Relaxed structures: Nb5Ni

Hydrostatic pressure was applied to Nb5Ni. The atoms and the lattice relaxed at each pressure.

Nb5Ni (Cmmm), relaxed in vdW-DF3-opt1 (Quantum ESPRESSO):
{"group": "Cmmm", "cell": {"a": 4.536, "b": 13.255, "c": 3.28}, "sites": [["Nb", "2a", 0, 0, 0], ["Nb", "4i", 0, 0.3375, 0], ["Nb", "4j", 0, 0.1629, 0.5], ["Ni", "2c", 0, 0.5, 0.5]]}

Nb5Ni (Cmmm), at 5 GPa, relaxed in r2SCAN (our DFT code):
{"group": "Cmmm", "cell": {"a": 4.528, "b": 13.21, "c": 3.275}, "sites": [["Nb", "2a", 0, 0, 0], ["Nb", "4i", 0, 0.3377, 0], ["Nb", "4j", 0, 0.1627, 0.5], ["Ni", "2c", 0, 0.5, 0.5]]}

Nb5Ni (Cmmm), at 5 GPa, relaxed in PBEsol (our DFT code):
{"group": "Cmmm", "cell": {"a": 4.485, "b": 13.131, "c": 3.248}, "sites": [["Nb", "2a", 0, 0, 0], ["Nb", "4i", 0, 0.3374, 0], ["Nb", "4j", 0, 0.1627, 0.5], ["Ni", "2c", 0, 0.5, 0.5]]}

Nb5Ni (Cmmm), at 5 GPa, relaxed in vdW-DF3-opt1 (Quantum ESPRESSO):
{"group": "Cmmm", "cell": {"a": 4.494, "b": 13.153, "c": 3.253}, "sites": [["Nb", "2a", 0, 0, 0], ["Nb", "4i", 0, 0.3375, 0], ["Nb", "4j", 0, 0.1628, 0.5], ["Ni", "2c", 0, 0.5, 0.5]]}

Nb5Ni (Cmmm), at 5 GPa, relaxed in r2SCAN+rVV10 (our DFT code):
{"group": "Cmmm", "cell": {"a": 4.516, "b": 13.171, "c": 3.267}, "sites": [["Nb", "2a", 0, 0, 0], ["Nb", "4i", 0, 0.3377, 0], ["Nb", "4j", 0, 0.1627, 0.5], ["Ni", "2c", 0, 0.5, 0.5]]}

Nb5Ni (Cmmm), at 10 GPa, relaxed in r2SCAN (our DFT code):
{"group": "Cmmm", "cell": {"a": 4.49, "b": 13.114, "c": 3.249}, "sites": [["Nb", "2a", 0, 0, 0], ["Nb", "4i", 0, 0.3377, 0], ["Nb", "4j", 0, 0.1626, 0.5], ["Ni", "2c", 0, 0.5, 0.5]]}

Nb5Ni (Cmmm), at 10 GPa, relaxed in PBEsol (our DFT code):
{"group": "Cmmm", "cell": {"a": 4.447, "b": 13.042, "c": 3.223}, "sites": [["Nb", "2a", 0, 0, 0], ["Nb", "4i", 0, 0.3374, 0], ["Nb", "4j", 0, 0.1627, 0.5], ["Ni", "2c", 0, 0.5, 0.5]]}

Nb5Ni (Cmmm), at 10 GPa, relaxed in vdW-DF3-opt1 (Quantum ESPRESSO):
{"group": "Cmmm", "cell": {"a": 4.457, "b": 13.062, "c": 3.227}, "sites": [["Nb", "2a", 0, 0, 0], ["Nb", "4i", 0, 0.3375, 0], ["Nb", "4j", 0, 0.1627, 0.5], ["Ni", "2c", 0, 0.5, 0.5]]}

Nb5Ni (Cmmm), at 10 GPa, relaxed in r2SCAN+rVV10 (our DFT code):
{"group": "Cmmm", "cell": {"a": 4.478, "b": 13.077, "c": 3.242}, "sites": [["Nb", "2a", 0, 0, 0], ["Nb", "4i", 0, 0.3377, 0], ["Nb", "4j", 0, 0.1626, 0.5], ["Ni", "2c", 0, 0.5, 0.5]]}

Nb5Ni (Cmmm), at 15 GPa, relaxed in r2SCAN (our DFT code):
{"group": "Cmmm", "cell": {"a": 4.454, "b": 13.027, "c": 3.225}, "sites": [["Nb", "2a", 0, 0, 0], ["Nb", "4i", 0, 0.3377, 0], ["Nb", "4j", 0, 0.1625, 0.5], ["Ni", "2c", 0, 0.5, 0.5]]}

Nb5Ni (Cmmm), at 15 GPa, relaxed in PBEsol (our DFT code):
{"group": "Cmmm", "cell": {"a": 4.415, "b": 12.959, "c": 3.199}, "sites": [["Nb", "2a", 0, 0, 0], ["Nb", "4i", 0, 0.3374, 0], ["Nb", "4j", 0, 0.1626, 0.5], ["Ni", "2c", 0, 0.5, 0.5]]}

Nb5Ni (Cmmm), at 15 GPa, relaxed in vdW-DF3-opt1 (Quantum ESPRESSO):
{"group": "Cmmm", "cell": {"a": 4.422, "b": 12.98, "c": 3.204}, "sites": [["Nb", "2a", 0, 0, 0], ["Nb", "4i", 0, 0.3375, 0], ["Nb", "4j", 0, 0.1626, 0.5], ["Ni", "2c", 0, 0.5, 0.5]]}

Nb5Ni (Cmmm), at 15 GPa, relaxed in r2SCAN+rVV10 (our DFT code):
{"group": "Cmmm", "cell": {"a": 4.443, "b": 12.994, "c": 3.218}, "sites": [["Nb", "2a", 0, 0, 0], ["Nb", "4i", 0, 0.3377, 0], ["Nb", "4j", 0, 0.1625, 0.5], ["Ni", "2c", 0, 0.5, 0.5]]}

Nb5Ni (Cmmm), at 20 GPa, relaxed in r2SCAN (our DFT code):
{"group": "Cmmm", "cell": {"a": 4.422, "b": 12.948, "c": 3.203}, "sites": [["Nb", "2a", 0, 0, 0], ["Nb", "4i", 0, 0.3376, 0], ["Nb", "4j", 0, 0.1624, 0.5], ["Ni", "2c", 0, 0.5, 0.5]]}

Nb5Ni (Cmmm), at 20 GPa, relaxed in PBEsol (our DFT code):
{"group": "Cmmm", "cell": {"a": 4.383, "b": 12.884, "c": 3.178}, "sites": [["Nb", "2a", 0, 0, 0], ["Nb", "4i", 0, 0.3374, 0], ["Nb", "4j", 0, 0.1625, 0.5], ["Ni", "2c", 0, 0.5, 0.5]]}

Nb5Ni (Cmmm), at 20 GPa, relaxed in vdW-DF3-opt1 (Quantum ESPRESSO):
{"group": "Cmmm", "cell": {"a": 4.391, "b": 12.904, "c": 3.183}, "sites": [["Nb", "2a", 0, 0, 0], ["Nb", "4i", 0, 0.3375, 0], ["Nb", "4j", 0, 0.1625, 0.5], ["Ni", "2c", 0, 0.5, 0.5]]}

Nb5Ni (Cmmm), at 20 GPa, relaxed in r2SCAN+rVV10 (our DFT code):
{"group": "Cmmm", "cell": {"a": 4.411, "b": 12.916, "c": 3.196}, "sites": [["Nb", "2a", 0, 0, 0], ["Nb", "4i", 0, 0.3377, 0], ["Nb", "4j", 0, 0.1624, 0.5], ["Ni", "2c", 0, 0.5, 0.5]]}

Nb5Ni (Cmmm), at 20 GPa, relaxed in HSE06 (our DFT code):
{"group": "Cmmm", "cell": {"a": 4.436, "b": 12.866, "c": 3.188}, "sites": [["Nb", "2a", 0, 0, 0], ["Nb", "4i", 0, 0.3368, 0], ["Nb", "4j", 0, 0.1627, 0.5], ["Ni", "2c", 0, 0.5, 0.5]]}
